Relaxed structures: MgZnO2

Biaxial strain was applied to MgZnO2 in the (001) plane. Positive strain is tensile. Indices refer to the conventional cell of the ordered crystal (Cmmm). On the tetragonal axes of the simpler crystal in which Mg and Zn aren't told apart, (001) is of the type {001}. The atoms and the rest of the lattice relaxed, so that the only stress is the imposed one.

MgZnO2 (Cmmm), relaxed in r2SCAN (VASP):
{"group": "Cmmm", "cell": {"a": 7.766, "b": 7.78, "c": 3.269}, "sites": [["Mg", "4j", 0, 0.1812, 0.5], ["O", "4h", 0.1813, 0, 0.5], ["O", "4i", 0, 0.3146, 0], ["Zn", "4g", 0.1801, 0.5, 0]]}

MgZnO2 (Cmmm), relaxed in MS1 (VASP):
{"group": "Cmmm", "cell": {"a": 7.814, "b": 7.832, "c": 3.278}, "sites": [["Mg", "4j", 0, 0.1808, 0.5], ["O", "4h", 0.1812, 0, 0.5], ["O", "4i", 0, 0.314, 0], ["Zn", "4g", 0.1785, 0.5, 0]]}

MgZnO2 (Cmmm), -1.5% biaxial strain in the (001) plane, relaxed in r2SCAN (VASP):
{"group": "Cmmm", "cell": {"a": 7.65, "b": 7.663, "c": 3.32}, "sites": [["Mg", "4j", 0, 0.1831, 0.5], ["O", "4h", 0.1837, 0, 0.5], ["O", "4i", 0, 0.3121, 0], ["Zn", "4g", 0.1823, 0.5, 0]]}

MgZnO2 (Cmmm), -1.5% biaxial strain in the (001) plane, relaxed in PBEsol (VASP):
{"group": "Cmmm", "cell": {"a": 7.636, "b": 7.684, "c": 3.327}, "sites": [["Mg", "4j", 0, 0.1841, 0.5], ["O", "4h", 0.1842, 0, 0.5], ["O", "4i", 0, 0.3129, 0], ["Zn", "4g", 0.1827, 0.5, 0]]}

MgZnO2 (Cmmm), -1.5% biaxial strain in the (001) plane, relaxed in MS1 (VASP):
{"group": "Cmmm", "cell": {"a": 7.698, "b": 7.712, "c": 3.322}, "sites": [["Mg", "4j", 0, 0.1827, 0.5], ["O", "4h", 0.1832, 0, 0.5], ["O", "4i", 0, 0.3119, 0], ["Zn", "4g", 0.1812, 0.5, 0]]}

MgZnO2 (Cmmm), -0.75% biaxial strain in the (001) plane, relaxed in r2SCAN (VASP):
{"group": "Cmmm", "cell": {"a": 7.708, "b": 7.722, "c": 3.294}, "sites": [["Mg", "4j", 0, 0.1822, 0.5], ["O", "4h", 0.1824, 0, 0.5], ["O", "4i", 0, 0.3135, 0], ["Zn", "4g", 0.1814, 0.5, 0]]}

MgZnO2 (Cmmm), -0.75% biaxial strain in the (001) plane, relaxed in PBEsol (VASP):
{"group": "Cmmm", "cell": {"a": 7.694, "b": 7.742, "c": 3.302}, "sites": [["Mg", "4j", 0, 0.1831, 0.5], ["O", "4h", 0.1829, 0, 0.5], ["O", "4i", 0, 0.3142, 0], ["Zn", "4g", 0.1816, 0.5, 0]]}

MgZnO2 (Cmmm), -0.75% biaxial strain in the (001) plane, relaxed in MS1 (VASP):
{"group": "Cmmm", "cell": {"a": 7.757, "b": 7.771, "c": 3.3}, "sites": [["Mg", "4j", 0, 0.182, 0.5], ["O", "4h", 0.1819, 0, 0.5], ["O", "4i", 0, 0.3132, 0], ["Zn", "4g", 0.1806, 0.5, 0]]}

MgZnO2 (Cmmm), +0.75% biaxial strain in the (001) plane, relaxed in r2SCAN (VASP):
{"group": "Cmmm", "cell": {"a": 7.825, "b": 7.839, "c": 3.245}, "sites": [["Mg", "4j", 0, 0.1804, 0.5], ["O", "4h", 0.1802, 0, 0.5], ["O", "4i", 0, 0.3158, 0], ["Zn", "4g", 0.1793, 0.5, 0]]}

MgZnO2 (Cmmm), +0.75% biaxial strain in the (001) plane, relaxed in PBEsol (VASP):
{"group": "Cmmm", "cell": {"a": 7.811, "b": 7.859, "c": 3.254}, "sites": [["Mg", "4j", 0, 0.1814, 0.5], ["O", "4h", 0.1806, 0, 0.5], ["O", "4i", 0, 0.3167, 0], ["Zn", "4g", 0.1796, 0.5, 0]]}

MgZnO2 (Cmmm), +0.75% biaxial strain in the (001) plane, relaxed in MS1 (VASP):
{"group": "Cmmm", "cell": {"a": 7.874, "b": 7.888, "c": 3.259}, "sites": [["Mg", "4j", 0, 0.1802, 0.5], ["O", "4h", 0.1801, 0, 0.5], ["O", "4i", 0, 0.3152, 0], ["Zn", "4g", 0.178, 0.5, 0]]}

MgZnO2 (Cmmm), +1.5% biaxial strain in the (001) plane, relaxed in r2SCAN (VASP):
{"group": "Cmmm", "cell": {"a": 7.883, "b": 7.897, "c": 3.223}, "sites": [["Mg", "4j", 0, 0.1797, 0.5], ["O", "4h", 0.1792, 0, 0.5], ["O", "4i", 0, 0.3169, 0], ["Zn", "4g", 0.1783, 0.5, 0]]}

MgZnO2 (Cmmm), +1.5% biaxial strain in the (001) plane, relaxed in PBEsol (VASP):
{"group": "Cmmm", "cell": {"a": 7.869, "b": 7.918, "c": 3.231}, "sites": [["Mg", "4j", 0, 0.1807, 0.5], ["O", "4h", 0.1795, 0, 0.5], ["O", "4i", 0, 0.3179, 0], ["Zn", "4g", 0.1786, 0.5, 0]]}

MgZnO2 (Cmmm), +1.5% biaxial strain in the (001) plane, relaxed in MS1 (VASP):
{"group": "Cmmm", "cell": {"a": 7.933, "b": 7.947, "c": 3.237}, "sites": [["Mg", "4j", 0, 0.1794, 0.5], ["O", "4h", 0.1792, 0, 0.5], ["O", "4i", 0, 0.3162, 0], ["Zn", "4g", 0.1769, 0.5, 0]]}

MgZnO2 (Cmmm), +1.5% biaxial strain in the (001) plane, other dimensions held, relaxed in r2SCAN (VASP):
{"group": "Cmmm", "cell": {"a": 7.883, "b": 7.897, "c": 3.269}, "sites": [["Mg", "4j", 0, 0.1804, 0.5], ["O", "4h", 0.1803, 0, 0.5], ["O", "4i", 0, 0.316, 0], ["Zn", "4g", 0.1789, 0.5, 0]]}

MgZnO2 (Cmmm), +1.5% biaxial strain in the (001) plane, other dimensions held, relaxed in PBEsol (VASP):
{"group": "Cmmm", "cell": {"a": 7.869, "b": 7.918, "c": 3.277}, "sites": [["Mg", "4j", 0, 0.1815, 0.5], ["O", "4h", 0.1806, 0, 0.5], ["O", "4i", 0, 0.317, 0], ["Zn", "4g", 0.1794, 0.5, 0]]}

MgZnO2 (Cmmm), +1.5% biaxial strain in the (001) plane, other dimensions held, relaxed in MS1 (VASP):
{"group": "Cmmm", "cell": {"a": 7.933, "b": 7.947, "c": 3.278}, "sites": [["Mg", "4j", 0, 0.18, 0.5], ["O", "4h", 0.1801, 0, 0.5], ["O", "4i", 0, 0.3154, 0], ["Zn", "4g", 0.1773, 0.5, 0]]}
